Relaxed structures: Hf3Ti2CN4

In Hf3Ti2CN4, every Ti atom was replaced by V or Zr. Each began in the structure of Hf3Ti2CN4, and the atoms and the lattice relaxed within its symmetry.

Hf3V2CN4 (R3m), spin-polarized, relaxed in PBE (VASP) (doubtful):
{"group": "R3m", "cell": {"a": 3.171, "c": 37.159}, "sites": [["C", "3a", 0, 0, 0.6973], ["Hf", "3a", 0, 0, 0.3998], ["Hf", "3a", 0, 0, 0.8056], ["Hf", "3a", 0, 0, 0.9951], ["N", "3a", 0, 0, 0.1042], ["N", "3a", 0, 0, 0.2929], ["N", "3a", 0, 0, 0.5051], ["N", "3a", 0, 0, 0.8991], ["V", "3a", 0, 0, 0.2076], ["V", "3a", 0, 0, 0.5933]]}

Hf3Zr2CN4 (R3m), relaxed in PBE (Quantum ESPRESSO):
{"group": "R3m", "cell": {"a": 3.245, "c": 39.694}, "sites": [["C", "3a", 0, 0, 0.2997], ["Hf", "3a", 0, 0, 0.1996], ["Hf", "3a", 0, 0, 0.6004], ["Hf", "3a", 0, 0, 0.9994], ["N", "3a", 0, 0, 0.0999], ["N", "3a", 0, 0, 0.5016], ["N", "3a", 0, 0, 0.6999], ["N", "3a", 0, 0, 0.8989], ["Zr", "3a", 0, 0, 0.4005], ["Zr", "3a", 0, 0, 0.8]]}

Hf3Zr2CN4 (R3m), held on the lattice of Hf3Ti2CN4, relaxed in PBE (Quantum ESPRESSO):
{"group": "R3m", "cell": {"a": 3.169, "c": 38.268}, "sites": [["C", "3a", 0, 0, 0.7003], ["Hf", "3a", 0, 0, 0.0003], ["Hf", "3a", 0, 0, 0.3999], ["Hf", "3a", 0, 0, 0.8004], ["N", "3a", 0, 0, 0.101], ["N", "3a", 0, 0, 0.2999], ["N", "3a", 0, 0, 0.4988], ["N", "3a", 0, 0, 0.9], ["Zr", "3a", 0, 0, 0.1999], ["Zr", "3a", 0, 0, 0.5995]]}
